Relaxed structures: In16P4SnAs11

A second Sn atom was put on As sites at different distances from the first, in Sn-doped In4PAs3. All runs used one cell of 32 atoms, in which the atoms and the lattice relaxed.

In16P4SnAs11 (P2), relaxed in r2SCAN:
{"group": "P2", "cell": {"a": 8.561, "b": 12.302, "c": 8.565, "beta": 90.05}, "sites": [["As", "1b", 0, 0.3716, 0.5], ["As", "1b", 0, 0.8774, 0.5], ["As", "1c", 0.5, 0.3738, 0], ["As", "1c", 0.5, 0.8763, 0], ["As", "1d", 0.5, 0.3727, 0.5], ["As", "2e", 0.252, 0.1203, 0.252], ["As", "2e", 0.2523, 0.6299, 0.2527], ["As", "2e", 0.2526, 0.6303, 0.7456], ["In", "2e", 0.0007, 0.7548, 0.2458], ["In", "2e", 0.0067, 0.237, 0.7433], ["In", "2e", 0.2461, 0.9993, 0.9956], ["In", "2e", 0.2493, 0.4992, 0.4986], ["In", "2e", 0.2565, 0.9974, 0.5041], ["In", "2e", 0.2578, 0.5095, 0.9992], ["In", "2e", 0.4958, 0.2459, 0.7505], ["In", "2e", 0.499, 0.7571, 0.2571], ["P", "1a", 0, 0.8771, 0], ["P", "1d", 0.5, 0.8774, 0.5], ["P", "2e", 0.254, 0.1193, 0.7476], ["Sn", "1a", 0, 0.3736, 0]]}

In16P4SnAs11 (P2), relaxed in PBEsol:
{"group": "P2", "cell": {"a": 8.527, "b": 12.261, "c": 8.527, "beta": 90.06}, "sites": [["As", "1b", 0, 0.3716, 0.5], ["As", "1b", 0, 0.8774, 0.5], ["As", "1c", 0.5, 0.3736, 0], ["As", "1c", 0.5, 0.8765, 0], ["As", "1d", 0.5, 0.3726, 0.5], ["As", "2e", 0.2519, 0.1204, 0.2519], ["As", "2e", 0.2523, 0.6299, 0.2526], ["As", "2e", 0.2526, 0.6303, 0.7453], ["In", "2e", 0.0007, 0.7549, 0.2454], ["In", "2e", 0.0073, 0.2364, 0.743], ["In", "2e", 0.2457, 0.9993, 0.9954], ["In", "2e", 0.2493, 0.4991, 0.4984], ["In", "2e", 0.2566, 0.9973, 0.5041], ["In", "2e", 0.2585, 0.5098, 0.999], ["In", "2e", 0.4957, 0.2458, 0.7505], ["In", "2e", 0.499, 0.7574, 0.2573], ["P", "1a", 0, 0.8772, 0], ["P", "1d", 0.5, 0.8776, 0.5], ["P", "2e", 0.2543, 0.1192, 0.7476], ["Sn", "1a", 0, 0.3738, 0]]}

In16P4SnAs11 (P2), relaxed in r2SCAN+rVV10:
{"group": "P2", "cell": {"a": 8.525, "b": 12.246, "c": 8.526, "beta": 90.06}, "sites": [["As", "1b", 0, 0.3714, 0.5], ["As", "1b", 0, 0.8774, 0.5], ["As", "1c", 0.5, 0.3739, 0], ["As", "1c", 0.5, 0.8763, 0], ["As", "1d", 0.5, 0.3727, 0.5], ["As", "2e", 0.2519, 0.1204, 0.252], ["As", "2e", 0.2522, 0.6298, 0.2525], ["As", "2e", 0.2527, 0.6303, 0.7453], ["In", "2e", 0.0006, 0.7546, 0.2457], ["In", "2e", 0.0071, 0.2371, 0.7436], ["In", "2e", 0.246, 0.9994, 0.9957], ["In", "2e", 0.2491, 0.4991, 0.4984], ["In", "2e", 0.2565, 0.9974, 0.504], ["In", "2e", 0.2578, 0.5094, 0.9989], ["In", "2e", 0.4959, 0.2461, 0.7506], ["In", "2e", 0.4989, 0.7571, 0.2572], ["P", "1a", 0, 0.8771, 0], ["P", "1d", 0.5, 0.8775, 0.5], ["P", "2e", 0.2543, 0.1193, 0.7476], ["Sn", "1a", 0, 0.3738, 0]]}

In8P2SnAs5 (P2), close pair, relaxed in r2SCAN:
{"group": "P2", "cell": {"a": 8.493, "b": 12.532, "c": 8.586, "beta": 90.02}, "sites": [["As", "1a", 0, 0.3719, 0], ["As", "1a", 0, 0.8784, 0], ["As", "1b", 0, 0.3717, 0.5], ["As", "1d", 0.5, 0.8762, 0.5], ["As", "2e", 0.2415, 0.6342, 0.7501], ["As", "2e", 0.2438, 0.6336, 0.2499], ["As", "2e", 0.2467, 0.1178, 0.25], ["In", "2e", 0.0017, 0.4991, 0.2494], ["In", "2e", 0.0034, 0.9941, 0.7451], ["In", "2e", 0.2421, 0.7567, 0.4991], ["In", "2e", 0.245, 0.2357, 0.9938], ["In", "2e", 0.2468, 0.2356, 0.5063], ["In", "2e", 0.2515, 0.7569, 0.0009], ["In", "2e", 0.4959, 0.997, 0.7545], ["In", "2e", 0.4985, 0.5188, 0.7491], ["P", "1b", 0, 0.8781, 0.5], ["P", "1c", 0.5, 0.8764, 0], ["P", "2e", 0.2456, 0.1158, 0.7501], ["Sn", "1c", 0.5, 0.3785, 0], ["Sn", "1d", 0.5, 0.3784, 0.5]]}

In8P2SnAs5 (P2), close pair, relaxed in PBEsol:
{"group": "P2", "cell": {"a": 8.453, "b": 12.495, "c": 8.549, "beta": 90.02}, "sites": [["As", "1a", 0, 0.3718, 0], ["As", "1a", 0, 0.8785, 0], ["As", "1b", 0, 0.3716, 0.5], ["As", "1d", 0.5, 0.8763, 0.5], ["As", "2e", 0.2411, 0.6341, 0.7501], ["As", "2e", 0.2434, 0.6336, 0.2499], ["As", "2e", 0.2467, 0.1178, 0.2499], ["In", "2e", 0.0017, 0.4986, 0.2494], ["In", "2e", 0.0037, 0.9941, 0.745], ["In", "2e", 0.242, 0.7569, 0.4991], ["In", "2e", 0.2445, 0.2354, 0.9936], ["In", "2e", 0.2464, 0.2353, 0.5064], ["In", "2e", 0.2519, 0.7571, 0.0009], ["In", "2e", 0.4957, 0.997, 0.7547], ["In", "2e", 0.4987, 0.5194, 0.7491], ["P", "1b", 0, 0.8783, 0.5], ["P", "1c", 0.5, 0.8766, 0], ["P", "2e", 0.2458, 0.1159, 0.7501], ["Sn", "1c", 0.5, 0.3781, 0], ["Sn", "1d", 0.5, 0.378, 0.5]]}

In8P2SnAs5 (P2), close pair, relaxed in r2SCAN+rVV10:
{"group": "P2", "cell": {"a": 8.449, "b": 12.49, "c": 8.544, "beta": 90.02}, "sites": [["As", "1a", 0, 0.3717, 0], ["As", "1a", 0, 0.8786, 0], ["As", "1b", 0, 0.3715, 0.5], ["As", "1d", 0.5, 0.8761, 0.5], ["As", "2e", 0.2409, 0.6341, 0.7501], ["As", "2e", 0.2434, 0.6336, 0.2499], ["As", "2e", 0.2468, 0.1179, 0.25], ["In", "2e", 0.0017, 0.4987, 0.2494], ["In", "2e", 0.0034, 0.9941, 0.7451], ["In", "2e", 0.242, 0.7566, 0.4991], ["In", "2e", 0.2452, 0.2357, 0.9938], ["In", "2e", 0.2471, 0.2357, 0.5063], ["In", "2e", 0.2513, 0.7569, 0.0008], ["In", "2e", 0.4959, 0.9969, 0.7545], ["In", "2e", 0.4985, 0.5191, 0.7491], ["P", "1b", 0, 0.8782, 0.5], ["P", "1c", 0.5, 0.8763, 0], ["P", "2e", 0.2457, 0.1159, 0.7501], ["Sn", "1c", 0.5, 0.3786, 0], ["Sn", "1d", 0.5, 0.3786, 0.5]]}

In8P2SnAs5 (P2), middle pair, relaxed in r2SCAN:
{"group": "P2", "cell": {"a": 6.038, "b": 12.51, "c": 6.054, "beta": 90.75}, "sites": [["As", "1a", 0, 0.3738, 0], ["As", "1a", 0, 0.8771, 0], ["As", "1b", 0, 0.1181, 0.5], ["As", "1b", 0, 0.6334, 0.5], ["As", "1c", 0.5, 0.6344, 0], ["In", "2e", 0.2427, 0.5081, 0.758], ["In", "2e", 0.2507, 0.236, 0.2372], ["In", "2e", 0.2557, 0.7569, 0.2578], ["In", "2e", 0.2594, 0.9957, 0.7477], ["P", "1c", 0.5, 0.1158, 0], ["P", "1d", 0.5, 0.8777, 0.5], ["Sn", "1d", 0.5, 0.3761, 0.5]]}

In8P2SnAs5 (P2), middle pair, relaxed in PBEsol:
{"group": "P2", "cell": {"a": 6.006, "b": 12.488, "c": 6.026, "beta": 90.1}, "sites": [["As", "1a", 0, 0.1179, 0], ["As", "1a", 0, 0.6327, 0], ["As", "1b", 0, 0.3726, 0.5], ["As", "1b", 0, 0.8769, 0.5], ["As", "1d", 0.5, 0.634, 0.5], ["In", "2e", 0.2424, 0.509, 0.2588], ["In", "2e", 0.2505, 0.2363, 0.7363], ["In", "2e", 0.2556, 0.7578, 0.7581], ["In", "2e", 0.2599, 0.9964, 0.2476], ["P", "1c", 0.5, 0.8775, 0], ["P", "1d", 0.5, 0.1154, 0.5], ["Sn", "1c", 0.5, 0.3738, 0]]}

In8P2SnAs5 (P2), middle pair, relaxed in r2SCAN+rVV10:
{"group": "P2", "cell": {"a": 6.009, "b": 12.469, "c": 6.024, "beta": 90.77}, "sites": [["As", "1a", 0, 0.3738, 0], ["As", "1a", 0, 0.8771, 0], ["As", "1b", 0, 0.1182, 0.5], ["As", "1b", 0, 0.6335, 0.5], ["As", "1c", 0.5, 0.6343, 0], ["In", "2e", 0.2424, 0.508, 0.758], ["In", "2e", 0.2506, 0.2361, 0.2374], ["In", "2e", 0.2558, 0.7568, 0.2577], ["In", "2e", 0.2594, 0.9957, 0.7477], ["P", "1c", 0.5, 0.1159, 0], ["P", "1d", 0.5, 0.8778, 0.5], ["Sn", "1d", 0.5, 0.3762, 0.5]]}

In8P2SnAs5 (P2), far pair, relaxed in r2SCAN:
{"group": "P2", "cell": {"a": 8.545, "b": 12.441, "c": 8.603, "beta": 90.05}, "sites": [["As", "1a", 0, 0.124, 0], ["As", "1a", 0, 0.6272, 0], ["As", "1b", 0, 0.6276, 0.5], ["As", "1d", 0.5, 0.6286, 0.5], ["As", "2e", 0.2443, 0.3726, 0.7482], ["As", "2e", 0.246, 0.878, 0.2503], ["As", "2e", 0.2461, 0.3729, 0.2504], ["In", "2e", 0.0017, 0.2426, 0.257], ["In", "2e", 0.0033, 0.7515, 0.7518], ["In", "2e", 0.2367, 0.9951, 0.5064], ["In", "2e", 0.2386, 0.4919, 0.9993], ["In", "2e", 0.2503, 0.5005, 0.4987], ["In", "2e", 0.2543, 0.0012, 0.9961], ["In", "2e", 0.4933, 0.763, 0.7432], ["In", "2e", 0.4996, 0.2507, 0.7611], ["P", "1b", 0, 0.1225, 0.5], ["P", "1c", 0.5, 0.1242, 0], ["P", "2e", 0.2429, 0.8778, 0.7514], ["Sn", "1c", 0.5, 0.6263, 0], ["Sn", "1d", 0.5, 0.124, 0.5]]}

In8P2SnAs5 (P2), far pair, relaxed in PBEsol:
{"group": "P2", "cell": {"a": 8.509, "b": 12.421, "c": 8.55, "beta": 90.09}, "sites": [["As", "1a", 0, 0.1237, 0], ["As", "1a", 0, 0.6274, 0], ["As", "1b", 0, 0.6277, 0.5], ["As", "1d", 0.5, 0.6287, 0.5], ["As", "2e", 0.2436, 0.3726, 0.7479], ["As", "2e", 0.246, 0.3726, 0.2508], ["As", "2e", 0.2461, 0.878, 0.2505], ["In", "2e", 0.002, 0.242, 0.2572], ["In", "2e", 0.0034, 0.7516, 0.7518], ["In", "2e", 0.2362, 0.9948, 0.507], ["In", "2e", 0.238, 0.4919, 0.9995], ["In", "2e", 0.2504, 0.5009, 0.4987], ["In", "2e", 0.2543, 0.0012, 0.9961], ["In", "2e", 0.493, 0.7634, 0.7432], ["In", "2e", 0.4991, 0.2518, 0.7621], ["P", "1b", 0, 0.1221, 0.5], ["P", "1c", 0.5, 0.124, 0], ["P", "2e", 0.2428, 0.8777, 0.7518], ["Sn", "1c", 0.5, 0.6258, 0], ["Sn", "1d", 0.5, 0.1236, 0.5]]}

In8P2SnAs5 (P2), far pair, relaxed in r2SCAN+rVV10:
{"group": "P2", "cell": {"a": 8.502, "b": 12.403, "c": 8.558, "beta": 90.07}, "sites": [["As", "1a", 0, 0.1241, 0], ["As", "1a", 0, 0.6271, 0], ["As", "1b", 0, 0.6276, 0.5], ["As", "1d", 0.5, 0.6288, 0.5], ["As", "2e", 0.2438, 0.3727, 0.7479], ["As", "2e", 0.2461, 0.878, 0.2504], ["As", "2e", 0.2462, 0.3729, 0.2506], ["In", "2e", 0.002, 0.2424, 0.2571], ["In", "2e", 0.0031, 0.7513, 0.7519], ["In", "2e", 0.2367, 0.9948, 0.5068], ["In", "2e", 0.2386, 0.4919, 0.9993], ["In", "2e", 0.2504, 0.5007, 0.4987], ["In", "2e", 0.2543, 0.0013, 0.9963], ["In", "2e", 0.4932, 0.763, 0.7434], ["In", "2e", 0.4991, 0.2513, 0.7612], ["P", "1b", 0, 0.1223, 0.5], ["P", "1c", 0.5, 0.1243, 0], ["P", "2e", 0.2426, 0.8776, 0.7519], ["Sn", "1c", 0.5, 0.6261, 0], ["Sn", "1d", 0.5, 0.1238, 0.5]]}
